Relaxed structures from a DFT study of I on S's site in WS2 (P63/mmc)

They can include metastable forms and reference structures, such as a clean host or a free molecule. Learned potentials proposed many of the starting structures, and made any amorphous part.

A periodic cell (IS35W18, charge +1), relaxed in r2SCAN+rVV10:
54
Lattice="9.5115 0 0 4.7557 8.2372 0 0 0 12.4942" pbc="T T T"
S 1.587 0.915 1.547
S 4.759 0.913 1.543
S 7.93 0.914 1.547
S 3.177 3.661 1.542
S 6.342 3.661 1.542
S 9.515 3.658 1.546
S 4.759 6.403 1.542
S 7.929 6.406 1.542
S 11.099 6.405 1.543
W 3.172 1.827 3.099
W 6.334 1.827 3.099
W 9.508 1.823 3.105
W 4.754 4.57 3.103
W 7.919 4.571 3.099
W 11.099 4.571 3.099
W 6.338 7.31 3.1
W 9.508 7.315 3.102
W 12.68 7.309 3.099
S 7.918 0.907 4.65
S 9.514 3.672 4.65
S 1.6 0.907 4.65
S 4.759 0.915 4.658
S 3.176 3.661 4.66
S 6.344 3.661 4.66
S 4.76 6.403 4.661
S 7.929 6.404 4.66
S 11.101 6.404 4.658
I 9.511 1.83 7.422
S 3.204 1.827 7.849
S 6.303 1.827 7.849
S 7.902 4.608 7.843
S 11.114 4.603 7.848
S 6.36 7.28 7.842
S 12.662 7.284 7.848
S 4.754 4.572 7.854
S 9.51 7.318 7.858
W 1.63 0.889 9.389
W 4.759 0.913 9.418
W 7.893 0.893 9.389
W 3.17 3.659 9.411
W 6.351 3.66 9.408
W 9.513 3.711 9.39
W 4.762 6.414 9.408
W 7.935 6.409 9.421
W 11.097 6.408 9.419
S 9.512 1.826 10.882
S 3.159 1.82 10.972
S 6.349 1.822 10.97
S 4.757 4.572 10.964
S 7.931 4.569 10.973
S 11.086 4.566 10.973
S 6.342 7.323 10.973
S 9.511 7.318 10.985
S 12.682 7.325 10.971

A periodic cell (IS35W18, charge -1), relaxed in r2SCAN+rVV10:
54
Lattice="9.5115 0 0 4.7557 8.2372 0 0 0 12.4942" pbc="T T T"
S 1.592 0.916 1.52
S 4.757 0.909 1.525
S 7.928 0.915 1.513
S 3.174 3.659 1.522
S 6.345 3.657 1.524
S 9.518 3.66 1.526
S 4.755 6.402 1.527
S 7.927 6.404 1.522
S 11.094 6.402 1.522
W 3.17 1.833 3.082
W 6.341 1.82 3.081
W 9.507 1.819 3.082
W 4.75 4.562 3.087
W 7.922 4.573 3.079
W 11.102 4.57 3.085
W 6.339 7.315 3.078
W 9.505 7.311 3.087
W 12.673 7.321 3.077
S 1.598 0.906 4.632
S 4.756 0.913 4.649
S 7.92 0.906 4.631
S 6.35 3.655 4.645
S 9.515 3.666 4.637
S 4.757 6.407 4.643
S 7.922 6.403 4.644
S 11.101 6.405 4.648
S 3.171 3.659 4.653
I 9.557 1.871 7.335
S 6.332 1.789 7.848
S 3.199 1.833 7.859
S 4.777 4.584 7.906
S 7.905 4.604 7.856
S 11.124 4.596 7.855
S 6.367 7.299 7.859
S 9.499 7.309 7.884
S 12.641 7.326 7.852
W 1.642 0.905 9.409
W 4.758 0.92 9.435
W 6.384 3.592 9.434
W 3.171 3.654 9.425
W 9.53 3.713 9.396
W 7.921 6.4 9.445
W 11.105 6.399 9.437
W 4.732 6.48 9.431
W 7.85 0.875 9.467
S 9.507 1.829 10.896
S 3.16 1.825 10.997
S 6.317 1.805 11.036
S 4.779 4.589 10.953
S 7.93 4.568 10.988
S 11.093 4.557 10.991
S 6.346 7.325 10.991
S 9.503 7.31 10.997
S 12.653 7.309 11.029

A periodic cell (IS35W18, charge -1, atomic moments summing to 1.6 μB), relaxed in r2SCAN+rVV10:
54
Lattice="9.5115 0 0 4.7557 8.2372 0 0 0 12.4942" pbc="T T T"
S 1.59 0.913 1.517
S 4.76 0.911 1.519
S 7.929 0.911 1.515
S 3.172 3.661 1.518
S 6.344 3.662 1.52
S 9.517 3.66 1.52
S 4.76 6.402 1.524
S 7.927 6.405 1.52
S 11.099 6.404 1.52
W 3.171 1.831 3.074
W 6.34 1.827 3.075
W 9.508 1.821 3.079
W 4.751 4.566 3.083
W 7.923 4.574 3.077
W 11.098 4.571 3.08
W 6.34 7.314 3.079
W 9.506 7.313 3.082
W 12.681 7.315 3.077
S 1.601 0.912 4.629
S 4.76 0.915 4.64
S 7.919 0.909 4.63
S 3.169 3.658 4.646
S 6.348 3.658 4.643
S 9.514 3.666 4.632
S 4.758 6.406 4.645
S 7.926 6.404 4.642
S 11.1 6.406 4.642
I 9.516 1.82 7.348
S 3.19 1.822 7.874
S 6.319 1.809 7.866
S 4.763 4.578 7.883
S 7.907 4.603 7.854
S 11.102 4.59 7.873
S 6.359 7.286 7.853
S 9.506 7.314 7.885
S 12.657 7.3 7.859
W 1.641 0.865 9.434
W 4.76 0.918 9.44
W 7.889 0.882 9.43
W 6.366 3.648 9.427
W 3.173 3.66 9.428
W 9.496 3.739 9.439
W 4.756 6.435 9.427
W 7.919 6.401 9.447
W 11.104 6.403 9.441
S 9.517 1.835 10.902
S 3.171 1.834 10.999
S 6.343 1.822 11
S 4.763 4.578 10.973
S 7.913 4.583 11.007
S 11.104 4.57 11
S 6.344 7.31 11.008
S 9.51 7.316 11.004
S 12.676 7.319 11.005

A periodic cell (IS35W18, charge -3), relaxed in r2SCAN+rVV10:
54
Lattice="9.5115 0 0 4.7557 8.2372 0 0 0 12.4942" pbc="T T T"
S 1.597 0.914 1.486
S 4.763 0.908 1.504
S 7.922 0.907 1.485
S 3.161 3.664 1.493
S 6.346 3.664 1.498
S 9.517 3.658 1.506
S 4.762 6.402 1.515
S 7.915 6.41 1.497
S 11.098 6.404 1.501
W 3.167 1.848 3.054
W 6.352 1.837 3.057
W 9.509 1.802 3.06
W 4.743 4.551 3.069
W 7.916 4.59 3.06
W 11.103 4.574 3.067
W 6.346 7.334 3.067
W 9.497 7.304 3.068
W 12.676 7.328 3.061
S 1.608 0.924 4.623
S 4.761 0.918 4.626
S 7.914 0.912 4.625
S 3.155 3.66 4.647
S 6.355 3.659 4.633
S 9.512 3.661 4.614
S 4.757 6.41 4.636
S 7.913 6.408 4.639
S 11.1 6.409 4.634
I 9.534 1.773 7.283
S 6.328 1.794 7.84
S 7.924 4.598 7.844
S 6.361 7.282 7.815
S 12.642 7.307 7.832
S 3.182 1.831 7.858
S 4.782 4.586 7.895
S 11.092 4.577 7.863
S 9.503 7.31 7.882
W 1.637 0.839 9.411
W 4.759 0.932 9.427
W 7.882 0.871 9.42
W 6.404 3.621 9.424
W 3.162 3.671 9.421
W 7.897 6.403 9.441
W 11.11 6.389 9.436
W 4.748 6.48 9.42
W 9.498 3.768 9.462
S 9.52 1.837 10.884
S 4.778 4.59 10.949
S 3.165 1.844 10.986
S 6.343 1.81 11.003
S 7.904 4.61 11.017
S 11.12 4.577 11.015
S 6.343 7.317 11.014
S 9.508 7.323 10.993
S 12.663 7.328 11.011

A periodic cell (IS35W18, charge -2, atomic moments summing to 0.8 μB), relaxed in r2SCAN+rVV10:
54
Lattice="9.5115 0 0 4.7557 8.2372 0 0 0 12.4942" pbc="T T T"
S 1.595 0.914 1.506
S 4.761 0.908 1.514
S 7.927 0.911 1.499
S 3.169 3.659 1.509
S 6.348 3.66 1.514
S 9.52 3.66 1.514
S 4.76 6.401 1.522
S 7.923 6.404 1.511
S 11.098 6.403 1.511
W 3.172 1.838 3.069
W 6.348 1.825 3.07
W 9.507 1.814 3.071
W 4.748 4.557 3.078
W 7.925 4.578 3.071
W 11.103 4.572 3.076
W 6.343 7.319 3.073
W 9.503 7.308 3.078
W 12.677 7.325 3.069
S 1.603 0.914 4.626
S 4.76 0.914 4.64
S 7.92 0.91 4.629
S 3.164 3.658 4.649
S 6.354 3.656 4.64
S 9.517 3.663 4.63
S 4.757 6.407 4.64
S 7.921 6.403 4.641
S 11.102 6.408 4.642
I 9.54 1.841 7.318
S 6.331 1.789 7.844
S 7.905 4.601 7.84
S 6.365 7.292 7.841
S 12.645 7.32 7.842
S 3.191 1.827 7.859
S 4.779 4.586 7.9
S 11.112 4.589 7.858
S 9.503 7.31 7.881
W 1.648 0.87 9.422
W 4.76 0.924 9.432
W 7.865 0.875 9.445
W 6.392 3.602 9.427
W 3.17 3.654 9.422
W 9.505 3.741 9.419
W 7.913 6.395 9.44
W 11.109 6.397 9.434
W 4.74 6.481 9.426
S 9.516 1.837 10.889
S 4.777 4.588 10.95
S 3.169 1.836 10.996
S 6.33 1.806 11.022
S 7.918 4.583 11
S 11.105 4.564 10.995
S 6.35 7.314 11.003
S 9.507 7.312 10.994
S 12.658 7.318 11.02

A periodic cell (IS35W18, atomic moments summing to 0.8 μB), relaxed in r2SCAN+rVV10:
54
Lattice="9.5115 0 0 4.7557 8.2372 0 0 0 12.4942" pbc="T T T"
S 1.589 0.915 1.53
S 4.758 0.911 1.53
S 7.93 0.914 1.526
S 3.176 3.659 1.53
S 6.344 3.659 1.529
S 9.517 3.659 1.532
S 4.758 6.402 1.53
S 7.93 6.405 1.528
S 11.098 6.403 1.529
W 3.171 1.829 3.087
W 6.337 1.823 3.085
W 9.508 1.821 3.088
W 4.753 4.566 3.091
W 7.921 4.572 3.085
W 11.1 4.569 3.088
W 6.34 7.311 3.084
W 9.508 7.313 3.091
W 12.678 7.313 3.084
S 1.598 0.905 4.636
S 4.759 0.914 4.649
S 7.919 0.905 4.633
S 6.347 3.658 4.648
S 9.514 3.668 4.638
S 4.76 6.405 4.648
S 7.927 6.403 4.647
S 11.102 6.404 4.649
S 3.175 3.66 4.652
I 9.533 1.852 7.37
S 3.2 1.828 7.846
S 6.321 1.809 7.846
S 7.905 4.606 7.841
S 11.119 4.599 7.844
S 6.364 7.29 7.845
S 12.656 7.303 7.844
S 4.76 4.574 7.865
S 9.504 7.313 7.863
W 1.637 0.897 9.397
W 4.758 0.915 9.418
W 7.877 0.882 9.426
W 6.362 3.638 9.41
W 3.171 3.655 9.409
W 9.521 3.715 9.387
W 4.751 6.434 9.409
W 7.929 6.403 9.426
W 11.102 6.404 9.42
S 9.512 1.829 10.887
S 3.162 1.822 10.978
S 6.334 1.82 10.989
S 4.764 4.577 10.953
S 7.928 4.567 10.972
S 11.091 4.562 10.974
S 6.342 7.32 10.973
S 9.507 7.314 10.983
S 12.674 7.311 10.988

A periodic cell (IS75W38, charge +1), relaxed in r2SCAN+rVV10:
114
Lattice="-11.0967 -8.2372 0 -12.6819 5.4914 0 -6.341 0 -12.4942" pbc="T T T"
S -15.851 -7.324 -10.936
S -23.78 -4.577 -10.93
S -20.614 -4.574 -10.937
S -17.438 -4.574 -10.936
S -14.262 -4.573 -10.936
S -25.36 -1.832 -10.933
S -22.194 -1.83 -10.929
S -19.025 -1.826 -10.933
S -15.851 -1.826 -10.933
S -12.682 -1.83 -10.929
S -9.515 -1.834 -10.933
S -23.778 0.915 -10.928
S -20.609 0.914 -10.928
S -17.438 0.914 -10.929
S -14.267 0.915 -10.93
S -11.103 0.915 -10.934
S -7.929 0.913 -10.937
S -19.024 3.655 -10.936
S -15.85 3.656 -10.933
W -17.439 -6.407 -9.38
W -14.262 -6.404 -9.378
W -25.365 -3.662 -9.37
W -22.196 -3.661 -9.369
W -19.03 -3.658 -9.379
W -15.847 -3.657 -9.378
W -12.681 -3.661 -9.369
W -23.778 -0.916 -9.368
W -20.609 -0.915 -9.368
W -17.438 -0.916 -9.369
W -14.267 -0.914 -9.369
W -11.097 -0.915 -9.37
W -7.928 -0.923 -9.378
W -22.194 1.829 -9.368
W -19.024 1.829 -9.369
W -15.852 1.828 -9.369
W -12.684 1.83 -9.368
W -9.519 1.833 -9.379
W -17.438 4.568 -9.379
S -15.841 -7.33 -7.831
S -20.61 -4.576 -7.813
S -17.438 -4.562 -7.831
S -14.267 -4.576 -7.812
S -11.097 -4.577 -7.806
S -25.364 -1.83 -7.81
S -22.194 -1.831 -7.807
S -19.024 -1.832 -7.81
S -15.851 -1.831 -7.81
S -12.681 -1.83 -7.808
S -9.511 -1.831 -7.81
S -20.608 0.915 -7.806
S -17.438 0.913 -7.807
S -14.268 0.915 -7.806
S -11.098 0.917 -7.81
S -7.939 0.908 -7.831
S -19.023 3.66 -7.812
S -15.854 3.659 -7.811
S -12.684 3.662 -7.808
I -17.44 -6.406 -5.062
S -14.217 -6.409 -4.647
S -11.087 -6.41 -4.637
S -22.195 -3.659 -4.638
S -12.681 -3.662 -4.638
S -9.521 -3.669 -4.637
S -19.048 -3.615 -4.647
S -15.829 -3.617 -4.647
S -7.955 -0.959 -4.647
S -4.73 -0.959 -4.647
S -20.612 -0.904 -4.637
S -17.438 -0.901 -4.637
S -14.265 -0.908 -4.635
S -11.11 -0.922 -4.637
S -19.026 1.829 -4.638
S -15.848 1.824 -4.636
S -12.691 1.829 -4.635
S -9.563 1.829 -4.647
S -14.256 4.569 -4.638
W -12.666 -7.329 -3.075
W -20.606 -4.577 -3.084
W -14.269 -4.578 -3.084
W -11.099 -4.581 -3.073
W -7.931 -4.572 -3.073
W -17.439 -4.519 -3.102
W -22.189 -1.829 -3.073
W -19.027 -1.812 -3.074
W -15.851 -1.815 -3.074
W -12.688 -1.833 -3.073
W -9.526 -1.841 -3.074
W -6.343 -1.828 -3.084
W -17.438 0.921 -3.074
W -14.268 0.915 -3.07
W -11.112 0.909 -3.074
W -7.974 0.888 -3.103
W -4.708 0.887 -3.103
W -15.84 3.65 -3.074
W -12.678 3.657 -3.074
S -6.341 1.831 -1.613
S -14.267 -6.415 -1.523
S -11.092 -6.41 -1.51
S -22.185 -3.664 -1.516
S -19.018 -3.655 -1.522
S -15.859 -3.657 -1.522
S -12.69 -3.668 -1.516
S -9.518 -3.665 -1.51
S -6.343 -3.651 -1.516
S -20.61 -0.908 -1.51
S -17.439 -0.906 -1.51
S -14.267 -0.914 -1.507
S -11.105 -0.921 -1.51
S -7.935 -0.912 -1.523
S -4.75 -0.912 -1.523
S -15.853 1.829 -1.508
S -12.685 1.83 -1.508
S -9.512 1.823 -1.522
S -14.26 4.572 -1.511

A periodic cell (IS75W38, charge -1, atomic moments summing to 1.6 μB), relaxed in r2SCAN+rVV10:
114
Lattice="-11.0967 -8.2372 0 -12.6819 5.4914 0 -6.341 0 -12.4942" pbc="T T T"
S -15.846 -7.325 -10.927
S -23.78 -4.578 -10.904
S -20.617 -4.571 -10.916
S -17.438 -4.567 -10.927
S -14.258 -4.57 -10.916
S -25.354 -1.832 -10.909
S -22.194 -1.827 -10.901
S -19.026 -1.82 -10.908
S -15.849 -1.82 -10.909
S -12.682 -1.828 -10.901
S -9.518 -1.837 -10.908
S -23.777 0.916 -10.9
S -20.611 0.914 -10.9
S -17.437 0.915 -10.902
S -14.266 0.916 -10.902
S -11.108 0.914 -10.911
S -7.933 0.912 -10.928
S -19.023 3.652 -10.915
S -15.846 3.654 -10.909
W -17.438 -6.406 -9.37
W -14.262 -6.404 -9.361
W -19.028 -3.657 -9.36
W -15.847 -3.657 -9.36
W -7.927 -0.919 -9.36
W -9.517 1.833 -9.362
W -17.437 4.572 -9.36
W -25.363 -3.661 -9.344
W -22.196 -3.66 -9.343
W -12.68 -3.659 -9.341
W -23.778 -0.914 -9.339
W -20.609 -0.914 -9.338
W -17.438 -0.914 -9.343
W -14.266 -0.913 -9.339
W -11.097 -0.914 -9.343
W -22.193 1.83 -9.338
W -19.023 1.829 -9.342
W -15.852 1.829 -9.34
W -12.683 1.833 -9.339
S -15.844 -7.326 -7.817
S -20.604 -4.579 -7.789
S -17.438 -4.565 -7.817
S -14.273 -4.579 -7.788
S -11.098 -4.576 -7.774
S -25.369 -1.828 -7.783
S -22.194 -1.831 -7.775
S -19.023 -1.835 -7.782
S -15.852 -1.835 -7.783
S -12.681 -1.829 -7.776
S -9.507 -1.826 -7.782
S -20.607 0.917 -7.774
S -17.438 0.915 -7.777
S -14.267 0.916 -7.774
S -11.093 0.919 -7.783
S -7.935 0.912 -7.817
S -19.023 3.668 -7.789
S -15.856 3.664 -7.783
S -12.683 3.663 -7.776
I -17.442 -6.41 -5.124
S -14.236 -6.414 -4.627
S -11.093 -6.409 -4.625
S -22.189 -3.663 -4.62
S -12.69 -3.665 -4.62
S -9.518 -3.665 -4.625
S -19.035 -3.627 -4.626
S -15.845 -3.628 -4.627
S -20.61 -0.91 -4.625
S -17.44 -0.908 -4.62
S -14.268 -0.911 -4.621
S -11.105 -0.919 -4.621
S -7.951 -0.944 -4.629
S -4.734 -0.943 -4.628
S -19.025 1.836 -4.619
S -15.852 1.827 -4.622
S -12.688 1.83 -4.622
S -9.548 1.824 -4.626
S -14.263 4.574 -4.621
W -12.673 -7.324 -3.056
W -20.599 -4.58 -3.063
W -14.281 -4.582 -3.063
W -11.1 -4.579 -3.061
W -7.932 -4.576 -3.061
W -17.439 -4.504 -3.051
W -22.192 -1.829 -3.061
W -19.029 -1.819 -3.055
W -15.851 -1.821 -3.054
W -12.686 -1.832 -3.06
W -9.52 -1.839 -3.056
W -6.343 -1.819 -3.062
W -17.439 0.917 -3.059
W -14.269 0.915 -3.057
W -11.11 0.913 -3.055
W -7.99 0.876 -3.055
W -4.697 0.876 -3.054
W -15.848 3.653 -3.055
W -12.682 3.659 -3.06
S -6.343 1.829 -1.581
S -14.257 -6.409 -1.49
S -11.092 -6.407 -1.496
S -22.187 -3.663 -1.504
S -12.69 -3.667 -1.504
S -9.518 -3.667 -1.497
S -6.345 -3.653 -1.504
S -19.031 -3.647 -1.488
S -15.848 -3.648 -1.487
S -20.613 -0.909 -1.496
S -17.441 -0.908 -1.493
S -14.265 -0.912 -1.495
S -11.104 -0.92 -1.495
S -7.937 -0.927 -1.489
S -4.749 -0.926 -1.488
S -15.853 1.827 -1.494
S -12.688 1.832 -1.494
S -9.526 1.83 -1.49
S -14.263 4.574 -1.495

A periodic cell (IS75W38, atomic moments summing to 0.8 μB), relaxed in r2SCAN+rVV10:
114
Lattice="-11.0967 -8.2372 0 -12.6819 5.4914 0 -6.341 0 -12.4942" pbc="T T T"
S -15.848 -7.324 -10.932
S -23.781 -4.578 -10.914
S -20.618 -4.573 -10.926
S -17.437 -4.571 -10.932
S -14.26 -4.573 -10.925
S -25.357 -1.832 -10.918
S -22.195 -1.828 -10.912
S -19.026 -1.823 -10.919
S -15.85 -1.824 -10.918
S -12.682 -1.831 -10.912
S -9.518 -1.837 -10.919
S -23.777 0.915 -10.911
S -20.611 0.913 -10.911
S -17.438 0.913 -10.913
S -14.266 0.914 -10.913
S -11.107 0.913 -10.92
S -7.931 0.912 -10.934
S -19.024 3.651 -10.926
S -15.846 3.653 -10.92
W -17.44 -6.408 -9.375
W -14.264 -6.405 -9.368
W -25.365 -3.663 -9.355
W -22.196 -3.661 -9.355
W -19.03 -3.658 -9.37
W -15.848 -3.66 -9.367
W -12.683 -3.662 -9.353
W -23.779 -0.916 -9.351
W -20.61 -0.916 -9.351
W -17.439 -0.916 -9.354
W -14.267 -0.915 -9.352
W -11.098 -0.917 -9.354
W -7.929 -0.922 -9.37
W -22.194 1.829 -9.351
W -19.024 1.828 -9.354
W -15.852 1.827 -9.353
W -12.684 1.83 -9.352
W -9.518 1.831 -9.371
W -17.437 4.569 -9.371
S -15.844 -7.331 -7.824
S -20.606 -4.579 -7.801
S -17.44 -4.565 -7.823
S -14.272 -4.579 -7.798
S -11.098 -4.576 -7.789
S -25.368 -1.83 -7.796
S -22.194 -1.832 -7.789
S -19.024 -1.836 -7.796
S -15.852 -1.835 -7.796
S -12.681 -1.831 -7.79
S -9.508 -1.828 -7.795
S -20.607 0.915 -7.789
S -17.438 0.913 -7.791
S -14.267 0.915 -7.789
S -11.094 0.918 -7.796
S -7.938 0.908 -7.826
S -19.023 3.664 -7.802
S -15.856 3.661 -7.797
S -12.684 3.662 -7.792
I -17.405 -6.388 -5.105
S -14.215 -6.404 -4.651
S -11.085 -6.407 -4.635
S -22.187 -3.661 -4.634
S -12.678 -3.66 -4.635
S -9.516 -3.662 -4.634
S -19.04 -3.617 -4.644
S -15.825 -3.618 -4.647
S -4.726 -0.952 -4.64
S -20.61 -0.901 -4.638
S -17.435 -0.902 -4.636
S -14.261 -0.907 -4.633
S -11.101 -0.918 -4.63
S -7.95 -0.938 -4.636
S -19.022 1.835 -4.635
S -15.843 1.826 -4.634
S -12.683 1.83 -4.632
S -9.543 1.825 -4.64
S -14.253 4.571 -4.634
W -12.666 -7.322 -3.072
W -20.599 -4.58 -3.08
W -14.266 -4.578 -3.082
W -11.094 -4.578 -3.072
W -7.926 -4.569 -3.073
W -17.427 -4.515 -3.097
W -22.185 -1.829 -3.073
W -19.024 -1.812 -3.074
W -15.845 -1.816 -3.072
W -12.682 -1.829 -3.07
W -9.518 -1.837 -3.067
W -6.342 -1.822 -3.079
W -17.435 0.923 -3.073
W -14.264 0.918 -3.068
W -11.103 0.915 -3.067
W -7.98 0.889 -3.061
W -4.694 0.899 -3.097
W -15.837 3.654 -3.071
W -12.673 3.661 -3.071
S -6.334 1.835 -1.602
S -14.26 -6.41 -1.514
S -11.087 -6.408 -1.51
S -22.18 -3.662 -1.516
S -19.015 -3.65 -1.521
S -15.854 -3.656 -1.517
S -12.686 -3.666 -1.515
S -9.514 -3.665 -1.507
S -6.338 -3.65 -1.516
S -20.607 -0.906 -1.51
S -17.436 -0.906 -1.511
S -14.263 -0.912 -1.506
S -11.101 -0.919 -1.505
S -7.93 -0.923 -1.504
S -4.747 -0.912 -1.52
S -15.849 1.83 -1.507
S -12.682 1.833 -1.506
S -9.52 1.831 -1.503
S -14.257 4.575 -1.509

A periodic cell (IS35W18, charge +1), relaxed in HSE06:
54
Lattice="9.5115 0 0 4.7557 8.2372 0 0 0 12.4942" pbc="T T T"
S 1.586 0.914 1.557
S 4.757 0.912 1.553
S 7.929 0.913 1.557
S 3.176 3.66 1.552
S 6.341 3.66 1.552
S 9.514 3.657 1.556
S 4.758 6.402 1.552
S 7.928 6.405 1.552
S 11.098 6.404 1.553
W 3.172 1.827 3.099
W 6.334 1.827 3.099
W 9.508 1.823 3.105
W 4.754 4.57 3.103
W 7.92 4.571 3.099
W 11.099 4.571 3.099
W 6.338 7.31 3.1
W 9.508 7.315 3.102
W 12.68 7.309 3.099
S 1.598 0.906 4.64
S 4.758 0.914 4.648
S 7.917 0.906 4.64
S 9.513 3.671 4.64
S 7.928 6.403 4.649
S 11.1 6.403 4.648
S 3.175 3.66 4.65
S 6.342 3.66 4.65
S 4.759 6.402 4.651
I 9.512 1.831 7.432
S 3.206 1.828 7.859
S 6.304 1.827 7.859
S 4.755 4.573 7.865
S 7.904 4.609 7.853
S 11.115 4.604 7.858
S 6.361 7.281 7.852
S 9.511 7.319 7.868
S 12.663 7.285 7.859
W 1.63 0.889 9.389
W 4.759 0.913 9.418
W 7.893 0.893 9.389
W 3.17 3.659 9.411
W 6.351 3.66 9.408
W 9.513 3.711 9.39
W 4.761 6.414 9.408
W 7.934 6.409 9.421
W 11.097 6.408 9.419
S 9.513 1.827 10.872
S 3.161 1.821 10.962
S 6.35 1.823 10.959
S 4.758 4.573 10.954
S 7.932 4.57 10.963
S 11.088 4.567 10.963
S 6.343 7.324 10.963
S 9.512 7.319 10.975
S 12.683 7.326 10.96

A periodic cell (IS35W18, charge -1, net moment 2 μB), relaxed in HSE06:
54
Lattice="9.5115 0 0 4.7557 8.2372 0 0 0 12.4942" pbc="T T T"
S 1.589 0.912 1.527
S 4.758 0.91 1.529
S 7.928 0.912 1.525
S 3.173 3.661 1.531
S 6.342 3.661 1.532
S 9.515 3.66 1.529
S 4.757 6.402 1.535
S 7.927 6.405 1.531
S 11.097 6.404 1.531
W 3.171 1.829 3.074
W 6.338 1.825 3.075
W 9.509 1.822 3.076
W 4.753 4.567 3.084
W 7.922 4.573 3.076
W 11.099 4.571 3.078
W 6.34 7.313 3.077
W 9.507 7.314 3.082
W 12.678 7.315 3.076
S 1.6 0.908 4.612
S 4.758 0.914 4.63
S 7.917 0.908 4.613
S 3.17 3.657 4.633
S 6.347 3.656 4.631
S 9.514 3.668 4.615
S 4.756 6.406 4.632
S 7.926 6.403 4.63
S 11.099 6.405 4.631
I 9.514 1.818 7.333
S 3.191 1.821 7.888
S 6.32 1.812 7.878
S 4.761 4.577 7.886
S 7.909 4.603 7.871
S 11.102 4.592 7.889
S 6.36 7.289 7.869
S 9.507 7.315 7.898
S 12.659 7.301 7.872
W 1.649 0.86 9.446
W 4.761 0.917 9.44
W 7.88 0.878 9.437
W 3.18 3.663 9.427
W 6.356 3.653 9.425
W 4.756 6.425 9.426
W 7.92 6.403 9.448
W 11.104 6.406 9.442
W 9.498 3.75 9.453
S 9.518 1.835 10.895
S 3.178 1.839 10.988
S 6.34 1.829 10.99
S 4.763 4.578 10.966
S 7.905 4.585 10.997
S 11.115 4.574 10.99
S 6.341 7.303 10.998
S 9.511 7.318 10.991
S 12.681 7.314 10.995

A periodic cell (IS35W18, net moment 1 μB), relaxed in HSE06:
54
Lattice="9.5115 0 0 4.7557 8.2372 0 0 0 12.4942" pbc="T T T"
S 1.587 0.913 1.542
S 4.756 0.91 1.542
S 7.928 0.912 1.54
S 3.175 3.659 1.544
S 6.34 3.66 1.542
S 9.514 3.658 1.542
S 4.757 6.401 1.542
S 7.929 6.404 1.54
S 11.096 6.402 1.542
W 3.171 1.827 3.089
W 6.335 1.824 3.087
W 9.508 1.822 3.088
W 4.753 4.569 3.094
W 7.92 4.572 3.086
W 11.098 4.57 3.09
W 6.339 7.31 3.086
W 9.508 7.314 3.093
W 12.679 7.311 3.086
S 1.597 0.903 4.625
S 4.758 0.913 4.64
S 7.917 0.905 4.623
S 3.173 3.658 4.642
S 6.344 3.657 4.64
S 9.511 3.669 4.626
S 4.758 6.404 4.641
S 7.926 6.403 4.639
S 11.1 6.403 4.64
I 9.553 1.856 7.38
S 3.205 1.827 7.868
S 6.328 1.809 7.876
S 4.758 4.573 7.88
S 7.906 4.61 7.863
S 11.117 4.601 7.866
S 6.363 7.286 7.864
S 9.509 7.317 7.884
S 12.66 7.307 7.871
W 1.635 0.896 9.399
W 4.759 0.917 9.431
W 6.358 3.648 9.419
W 3.17 3.656 9.418
W 9.52 3.715 9.397
W 4.753 6.424 9.419
W 7.931 6.407 9.433
W 11.102 6.403 9.431
W 7.869 0.87 9.458
S 9.511 1.829 10.887
S 3.16 1.822 10.974
S 6.327 1.829 10.993
S 4.761 4.574 10.956
S 7.925 4.572 10.969
S 11.09 4.563 10.973
S 6.341 7.32 10.969
S 9.509 7.316 10.982
S 12.676 7.298 10.995

A periodic cell (IS35W18, charge -3), relaxed in HSE06:
54
Lattice="9.5115 0 0 4.7557 8.2372 0 0 0 12.4942" pbc="T T T"
S 1.597 0.914 1.497
S 4.759 0.906 1.516
S 7.92 0.909 1.498
S 3.16 3.664 1.505
S 6.346 3.662 1.512
S 9.515 3.656 1.516
S 4.759 6.399 1.529
S 7.913 6.41 1.511
S 11.099 6.403 1.515
W 3.167 1.849 3.056
W 6.348 1.838 3.058
W 9.511 1.802 3.06
W 4.744 4.548 3.071
W 7.918 4.591 3.061
W 11.101 4.575 3.067
W 6.345 7.338 3.067
W 9.499 7.302 3.069
W 12.675 7.331 3.063
S 1.608 0.922 4.612
S 4.758 0.915 4.617
S 7.911 0.913 4.612
S 3.154 3.659 4.637
S 6.356 3.657 4.624
S 9.51 3.661 4.603
S 4.755 6.406 4.624
S 7.912 6.408 4.628
S 11.101 6.407 4.625
I 9.54 1.766 7.279
S 6.361 7.281 7.824
S 12.644 7.305 7.841
S 3.188 1.83 7.869
S 6.33 1.794 7.852
S 4.782 4.584 7.904
S 7.926 4.601 7.854
S 11.09 4.579 7.879
S 9.505 7.313 7.89
W 1.634 0.838 9.406
W 4.761 0.93 9.427
W 7.883 0.864 9.421
W 6.406 3.623 9.424
W 3.163 3.67 9.42
W 7.898 6.405 9.438
W 11.108 6.394 9.434
W 4.747 6.478 9.419
W 9.491 3.776 9.472
S 9.521 1.841 10.876
S 4.779 4.589 10.936
S 3.167 1.844 10.97
S 6.344 1.813 10.991
S 7.902 4.617 11.007
S 11.125 4.58 11.001
S 6.344 7.319 11
S 9.509 7.325 10.98
S 12.665 7.326 11.002
